Relaxed structures: GaAlP2

In GaAlP2, a fraction x of the Al atoms was replaced by In. Every composition used one cell of 16 atoms with 4 of these sites, and the atoms and the lattice relaxed.

Ga4Al3InP8 (Pm), relaxed in PBEsol (VASP):
{"group": "Pm", "cell": {"a": 7.796, "b": 3.892, "c": 10.992, "beta": 90.06}, "sites": [["Al", "1b", 0.2547, 0.5, 0.2544], ["Al", "1b", 0.7448, 0.5, 0.2547], ["Al", "1b", 0.747, 0.5, 0.7457], ["Ga", "1a", 0.0007, 0, 0.5002], ["Ga", "1a", 0.4993, 0, 0.999], ["Ga", "1a", 0.4996, 0, 0.5003], ["Ga", "1b", 0.2545, 0.5, 0.745], ["In", "1a", 0.0001, 0, 0.9997], ["P", "1a", 0.252, 0, 0.3774], ["P", "1a", 0.2612, 0, 0.867], ["P", "1a", 0.7379, 0, 0.8675], ["P", "1a", 0.7479, 0, 0.3779], ["P", "1b", 0.001, 0.5, 0.6247], ["P", "1b", 0.4995, 0.5, 0.1242], ["P", "1b", 0.5003, 0.5, 0.621], ["P", "1b", 0.9996, 0.5, 0.1414]]}

Ga2AlInP4 (Pm), relaxed in PBEsol (VASP):
{"group": "Pm", "cell": {"a": 7.862, "b": 3.927, "c": 11.115, "beta": 90.07}, "sites": [["Al", "1a", 0.0012, 0, 0], ["Al", "1b", 0.7497, 0.5, 0.2505], ["Ga", "1a", 0.0001, 0, 0.5006], ["Ga", "1a", 0.4992, 0, 0.9995], ["Ga", "1a", 0.4997, 0, 0.5005], ["Ga", "1b", 0.2509, 0.5, 0.7493], ["In", "1b", 0.2501, 0.5, 0.2491], ["In", "1b", 0.7501, 0.5, 0.7494], ["P", "1a", 0.2497, 0, 0.3859], ["P", "1a", 0.2505, 0, 0.8741], ["P", "1a", 0.7495, 0, 0.3759], ["P", "1a", 0.7499, 0, 0.8862], ["P", "1b", 0.0104, 0.5, 0.6201], ["P", "1b", 0.49, 0.5, 0.6198], ["P", "1b", 0.51, 0.5, 0.1194], ["P", "1b", 0.9891, 0.5, 0.1196]]}

Ga4AlIn3P8 (Pm), relaxed in PBEsol (VASP):
{"group": "Pm", "cell": {"a": 7.924, "b": 3.958, "c": 11.23, "beta": 90.03}, "sites": [["Al", "1a", 0.0041, 0, 0.9953], ["Ga", "1a", 0.0042, 0, 0.5052], ["Ga", "1a", 0.4951, 0, 0.9948], ["Ga", "1a", 0.496, 0, 0.5049], ["Ga", "1b", 0.2509, 0.5, 0.7491], ["In", "1b", 0.2501, 0.5, 0.2498], ["In", "1b", 0.7498, 0.5, 0.2504], ["In", "1b", 0.75, 0.5, 0.7498], ["P", "1a", 0.25, 0, 0.3863], ["P", "1a", 0.2501, 0, 0.8699], ["P", "1a", 0.7494, 0, 0.8858], ["P", "1a", 0.7501, 0, 0.3908], ["P", "1b", 0.0014, 0.5, 0.1117], ["P", "1b", 0.0119, 0.5, 0.6226], ["P", "1b", 0.4887, 0.5, 0.6221], ["P", "1b", 0.4983, 0.5, 0.1116]]}

GaInP2 (Pm), relaxed in PBEsol (VASP):
{"group": "Pm", "cell": {"a": 8.003, "b": 3.993, "c": 11.335, "beta": 90.06}, "sites": [["Ga", "1a", 0.0046, 0, 0.5052], ["Ga", "1a", 0.4953, 0, 0.994], ["Ga", "1a", 0.496, 0, 0.5048], ["Ga", "1b", 0.255, 0.5, 0.7446], ["In", "1a", 0.0053, 0, 0.9951], ["In", "1b", 0.255, 0.5, 0.254], ["In", "1b", 0.7433, 0.5, 0.255], ["In", "1b", 0.7472, 0.5, 0.7453], ["P", "1a", 0.2515, 0, 0.3882], ["P", "1a", 0.2616, 0, 0.8626], ["P", "1a", 0.7384, 0, 0.8783], ["P", "1a", 0.7483, 0, 0.3931], ["P", "1b", 0, 0.5, 0.1278], ["P", "1b", 0.0122, 0.5, 0.6224], ["P", "1b", 0.489, 0.5, 0.6182], ["P", "1b", 0.4974, 0.5, 0.1113]]}
